In2Ga2NAs3 (P3m1)

This crystal was modelled from In2Ga2PAs3 (P3m1; itself made from InAs by substitution) by replacing P by N.

Method
Structure relaxed by r2SCAN in a DFT program. Relaxed separately: the hybrid HSE06 and PBEsol.

Computing times, on virtual CPUs of a shared AMD EPYC server
Method | k-points | One run
r2SCAN | 11×11×3 | 77 s on 1 CPU
PBEsol | 11×11×3 | 53 s on 1 CPU
HSE06 | 10×10×3 | 87 s on 8 CPUs
One run is the wall time to compute the 8-atom cell from scratch, at fixed geometry with those k-points, plus any analysis of its bands, orbitals and charges, which differs between methods.

A machine-learned potential finds that this structure, once disturbed, distorts and gains at least 142 meV per atom. HSE06 tends to make a metal's bands too wide and its moments too large, so a GGA is often nearer to measurement. The density of states is a broadened average over interpolated bands, and can be 20% or more from the value at the Fermi level itself.

Structure
The crystal is trigonal (P3m1). Its primitive cell in JSON:
{"lattice_angstrom": [[3.9728, 0.0, 0.0], [-1.9864, 3.4406, 0.0], [0.0, 0.0, 13.219]], "species": ["N", "Ga", "Ga", "As", "As", "As", "In", "In"], "fractional": [[0.0, 0.0, 0.9422], [0.6667, 0.3333, 0.9771], [0.6667, 0.3333, 0.5082], [0.0, 0.0, 0.4445], [0.6667, 0.3333, 0.1622], [0.6667, 0.3333, 0.6923], [0.0, 0.0, 0.2452], [0.0, 0.0, 0.7793]]}

Stability
At 0 K, PBEsol finds it unstable against strain.

Properties
Formation energy (eV/atom): r2SCAN gives −0.069, HSE06 gives −0.017, PBEsol gives 0.047
Volume per atom (Å³): r2SCAN gives 22.59, HSE06 gives 22.61, PBEsol gives 22.35
Density of states at E_F (states/eV per atom): r2SCAN gives 0.12, HSE06 gives 0.08, PBEsol gives 0.17
Highest phonon at Γ (cm⁻¹): PBEsol gives 507

It has no band gap in r2SCAN. It has none in HSE06 either. The tight-binding model GFN1-xTB has no result, as it failed a test of convergence.